Relaxed structures: NiFe

Films of NiFe with (11-20) faces were cut to different thicknesses. Each has the bulk's composition, and bare surfaces. The in-plane lattice was held at the bulk's, and all atoms relaxed.

The (11-20) surface of NiFe (P-6m2), 3.7 Å film, spin-polarized, relaxed in PBEsol (VASP):
6
Lattice="4.0595 0 0 0 4.2755 0 0 0 15.4684" pbc="T T F"
Fe 0 2.128 6.538
Ni 2.03 0.706 6.564
Fe 0 0.053 7.734
Ni 2.03 2.831 7.734
Ni 2.03 0.706 8.904
Fe 0 2.128 8.93

The (11-20) surface of NiFe (P-6m2), 3.7 Å film, spin-polarized, relaxed in PBE (SIESTA):
6
Lattice="4.1333 0 0 0 4.3592 0 0 0 15.4684" pbc="T T F"
Fe 0 2.175 6.526
Ni 2.067 0.712 6.553
Fe 0 0.061 7.734
Ni 2.067 2.884 7.734
Ni 2.067 0.712 8.916
Fe 0 2.175 8.942

The (11-20) surface of NiFe (P-6m2), 4.9 Å film, spin-polarized, relaxed in PBE (SIESTA):
8
Lattice="4.1333 0 0 0 4.3592 0 0 0 16.7026" pbc="T T F"
Fe 0 2.156 6.518
Ni 2.067 0.729 6.576
Fe 0 0.032 7.711
Ni 2.067 2.895 7.661
Ni 2.067 0.716 9.042
Fe 0 2.212 8.991
Ni 2.067 2.909 10.127
Fe 0 4.335 10.185

The (11-20) surface of NiFe (P-6m2), 6.2 Å film, spin-polarized, relaxed in PBE (SIESTA):
10
Lattice="4.1333 0 0 0 4.3592 0 0 0 17.9369" pbc="T T F"
Ni 2.067 0.7 6.544
Fe 0 2.184 6.49
Fe 0 0.051 7.674
Ni 2.067 2.879 7.668
Ni 2.067 0.693 8.968
Fe 0 2.209 8.968
Fe 0 0.051 10.263
Ni 2.067 2.879 10.269
Ni 2.067 0.7 11.393
Fe 0 2.184 11.447

The (11-20) surface of NiFe (P-6m2), 7.4 Å film, spin-polarized, relaxed in PBE (SIESTA):
12
Lattice="4.1333 0 0 0 4.3592 0 0 0 19.1711" pbc="T T F"
Ni 2.067 0.723 6.533
Fe 0 2.178 6.493
Fe 0 0.043 7.677
Ni 2.067 2.892 7.659
Fe 0 2.187 8.943
Ni 2.067 0.695 8.971
Fe 0 0.008 10.228
Ni 2.067 2.875 10.2
Ni 2.067 0.712 11.512
Fe 0 2.222 11.494
Ni 2.067 2.902 12.638
Fe 0 4.358 12.678
